Relaxed structures: Ce3Hg

In Ce3Hg, every Ce atom was replaced by Na or Pd. Each began in the structure of Ce3Hg, and the atoms and the lattice relaxed within its symmetry.

Na3Hg (I4/mmm), relaxed in PBEsol (VASP):
{"group": "I4/mmm", "cell": {"a": 5.372, "c": 7.583}, "sites": [["Hg", "2a", 0, 0, 0], ["Na", "2b", 0, 0, 0.5], ["Na", "4d", 0, 0.5, 0.25]]}

Pd3Hg (I4/mmm), relaxed in PBEsol (VASP):
{"group": "I4/mmm", "cell": {"a": 3.975, "c": 7.963}, "sites": [["Hg", "2a", 0, 0, 0], ["Pd", "2b", 0, 0, 0.5], ["Pd", "4d", 0, 0.5, 0.25]]}

Na3Hg (I4/mmm), held on the lattice of Ce3Hg, relaxed in PBEsol (VASP):
{"group": "I4/mmm", "cell": {"a": 4.59, "c": 9.405}, "sites": [["Hg", "2a", 0, 0, 0], ["Na", "2b", 0, 0, 0.5], ["Na", "4d", 0, 0.5, 0.25]]}
